Relaxed structures: AgHS

In AgHS, one S atom in 8 was replaced by P, Cl or Se. All runs used one cell of 24 atoms, in which the atoms and the lattice relaxed.

AgHS (Aem2), relaxed in rVV10:
{"group": "Aem2", "cell": {"a": 4.797, "b": 7.525, "c": 6.264}, "sites": [["Ag", "4a", 0, 0, 0.4925], ["H", "4c", 0.4071, 0.25, 0.184], ["S", "4c", 0.3099, 0.25, 0.9786]]}

AgHS (Aem2), relaxed in r2SCAN+D3(BJ):
{"group": "Aem2", "cell": {"a": 4.867, "b": 7.369, "c": 6.071}, "sites": [["Ag", "4a", 0, 0, 0.4951], ["H", "4c", 0.4102, 0.25, 0.1835], ["S", "4c", 0.3035, 0.25, 0.9765]]}

P substituting for S in AgHS (Aem2), 1 in 8, spin-polarized, relaxed in rVV10:
24
Lattice="-4.8755 0 -6.1225 4.8705 0 -6.1191 4.873 -7.4208 0.0017" pbc="T T T"
H 1.929 -1.855 -10.339
S 3.37 -5.167 -9.391
Ag 4.616 -7.24 -9.319
P 0.972 -1.855 -9.285
H 1.876 -1.855 -8.185
H 2.925 -5.175 -8.098
H -2.053 -1.855 -7.451
S 3.428 -1.855 -6.375
S 6.408 -5.596 -6.316
S 1.535 -5.535 -6.318
Ag 0.012 -3.679 -6.262
Ag 0.012 -0.032 -6.262
Ag 4.955 -3.69 -6.239
S -1.537 -1.855 -6.146
H 2.867 -1.855 -5.091
H 6.847 -5.588 -5.02
H 1.974 -5.543 -5.021
S 3.373 -5.964 -3.27
Ag 4.618 -3.891 -3.198
Ag 0.239 -3.51 -3.196
S 1.928 -1.855 -3.212
Ag 0.239 -0.201 -3.196
H 2.928 -5.956 -1.977
Ag 0.085 -0.021 -0.12

P substituting for S in AgHS (Aem2), 1 in 8, spin-polarized, relaxed in r2SCAN+D3(BJ) (doubtful: it relaxed to a cell whose proportions differ from the given one's by over 8%):
24
Lattice="-5.0315 0 -5.8377 5.0525 0 -5.8553 5.042 -7.1696 -0.0088" pbc="T T T"
H 1.863 -1.792 -9.946
S 3.559 -4.892 -8.984
Ag 4.71 -6.979 -8.908
P 0.925 -1.792 -8.889
H 1.85 -1.792 -7.819
H 3.071 -4.89 -7.718
H -2.066 -1.792 -7.086
S 3.573 -1.792 -6.156
S 1.583 -5.369 -6.055
S 6.625 -5.385 -6.064
Ag 0.068 -3.553 -5.97
Ag 5.133 -3.552 -5.969
Ag 0.068 -0.031 -5.97
S -1.496 -1.792 -5.805
H 2.965 -1.792 -4.89
H 2.067 -5.4 -4.786
H 7.109 -5.354 -4.794
S 3.548 -5.862 -3.138
Ag 4.7 -3.776 -3.062
S 2.056 -1.792 -3.07
Ag 0.324 -3.369 -3.047
Ag 0.324 -0.216 -3.047
H 3.061 -5.864 -1.872
Ag 0.081 -0.033 -0.114

Cl substituting for S in AgHS (Aem2), 1 in 8, relaxed in rVV10:
24
Lattice="-4.1972 0 -6.166 4.2098 0 -6.2002 4.2035 -8.5278 -0.0171" pbc="T T T"
Ag 4.471 -8.32 -9.456
S 2.996 -6.343 -9.404
Ag 0.268 -4.472 -9.439
Ag 4.105 -4.203 -9.376
Cl 1.202 -2.132 -9.265
H 2.556 -6.426 -8.114
H 2.279 -2.132 -7.195
S -1.41 -2.132 -6.404
S 5.435 -6.65 -6.319
S 1.232 -6.142 -6.302
Ag 4.035 -4.587 -6.29
Ag -0.12 -4.157 -6.292
S 3.311 -2.132 -6.283
Ag -0.12 -0.107 -6.292
H -1.994 -2.132 -5.17
H 2.477 -2.132 -5.162
H 5.831 -6.62 -5.009
H 1.628 -6.171 -4.992
S 1.119 -2.132 -3.451
S 2.99 -6.449 -3.221
Ag -0.105 -0.061 -3.176
H 1.822 -2.132 -2.276
H 2.549 -6.366 -1.931
Ag 4.029 -8.204 -0.107

Se substituting for S in AgHS (Aem2), 1 in 8, relaxed in rVV10:
24
Lattice="-4.9148 0 -6.2443 4.9392 0 -6.2659 4.927 -7.4854 -0.0108" pbc="T T T"
Se 1.526 -1.871 -9.58
S 3.382 -5.525 -9.517
Ag 4.868 -7.412 -9.44
H 2.926 -5.53 -8.227
H 2.013 -1.871 -8.156
S 1.535 -5.651 -6.39
S 6.462 -5.577 -6.401
S -1.412 -1.871 -6.45
S 3.418 -1.871 -6.371
Ag 4.986 -7.467 -6.33
Ag 0.059 -3.761 -6.319
Ag 4.93 -3.734 -6.296
H -1.917 -1.871 -5.179
H 1.995 -5.652 -5.101
H 6.922 -5.576 -5.112
H 2.963 -1.871 -5.08
S 3.37 -5.703 -3.262
S 1.549 -1.871 -3.266
Ag 4.856 -3.816 -3.185
Ag 0.007 -3.707 -3.166
Ag 0.007 -0.036 -3.166
H 2.914 -5.699 -1.972
H 2.029 -1.871 -1.984
Ag -0.009 -0.009 -0.03

Se substituting for S in AgHS (Aem2), 1 in 8, relaxed in r2SCAN+D3(BJ) (doubtful: it relaxed to a cell whose proportions differ from the given one's by over 8%):
24
Lattice="-5.1443 0 -6.0137 5.1729 0 -6.0369 5.1586 -7.1559 -0.0116" pbc="T T T"
Se 1.587 -1.789 -9.257
S 3.577 -5.298 -9.182
Ag 5.119 -7.093 -9.067
H 3.073 -5.301 -7.921
H 2.14 -1.789 -7.878
S 1.579 -5.417 -6.169
S 6.738 -5.317 -6.181
S -1.441 -1.789 -6.247
S 3.592 -1.789 -6.158
Ag 5.229 -7.134 -6.071
Ag 0.07 -3.6 -6.059
Ag 5.153 -3.565 -6.042
Ag 5.153 -0.013 -6.042
H -2.008 -1.789 -5.014
H 2.088 -5.421 -4.909
H 7.247 -5.313 -4.921
H 3.078 -1.789 -4.9
S 3.562 -5.436 -3.156
S 1.569 -1.789 -3.169
Ag -0.002 -3.553 -3.027
Ag 5.104 -3.641 -3.042
Ag -0.002 -0.025 -3.027
H 3.058 -5.432 -1.895
H 2.111 -1.789 -1.924
